Crystal record: PtAuPd3 (Pmmn)

PtAuPd3 was modelled from Pt2Pd3 (Immm; itself made from Pd by substitution) by making a 2 + 2 superlattice of Pt and Au (010) planes.

PBE: plane-wave DFT (VASP), gave the structure
MACE-MPA-0: machine-learned potential, relaxed for itself

Computing times, on virtual CPUs of a shared server
Method | k-points | One run
PBE (VASP) | 11×4×2 | 3.1 min on 8 CPUs
MACE-MPA-0 | n/a | 1 s on 1 CPU
One run is the wall time to compute the 20-atom cell from scratch, at fixed geometry with those k-points, plus any analysis of its bands, orbitals and charges, which differs between methods.

The density of states is a broadened average over interpolated bands, and can be 20% or more from the value at the Fermi level itself. The orbitals' densities at the program's own Fermi level add up to more than the PBE density of states. Two such values in three are over 10% too low, and some by half.

The crystal is orthorhombic (Pmmn). Its primitive cell in extended XYZ format, in Å:
20
Lattice="0 2.8317 0 0 0 7.9506 14.0769 0 0" pbc="T T T"
Pd 11.256 0 7.918
Pd 11.262 0 4.005
Pd 4.218 1.416 2.02
Pd 4.224 1.416 5.933
Pd 0 0 7.886
Pd 0 0 4.033
Pd 7.038 1.416 2.053
Pd 7.038 1.416 5.905
Pd 2.821 0 7.918
Pd 2.815 0 4.005
Pd 9.859 1.416 2.02
Pd 9.853 1.416 5.933
Au 5.622 0 0.005
Au 12.661 1.416 1.983
Au 8.455 0 0.005
Au 1.416 1.416 1.983
Pt 5.616 0 3.976
Pt 12.654 1.416 5.962
Pt 8.461 0 3.976
Pt 1.423 1.416 5.962

Method | Formation energy (eV/atom) | Volume per atom (Å³) | Bulk modulus (GPa) | Density of states within 0.4 eV of E_F (states/eV per atom)
PBE | −0.036 | 15.85 | n/a | 1.27
MACE-MPA-0 | −0.043 | 15.97 | 165 | n/a

It has no band gap in PBE, and the states at the Fermi level are mainly Pd d and Pt d.

At 0 K, MACE-MPA-0 finds no imaginary vibration in a supercell of 80 atoms.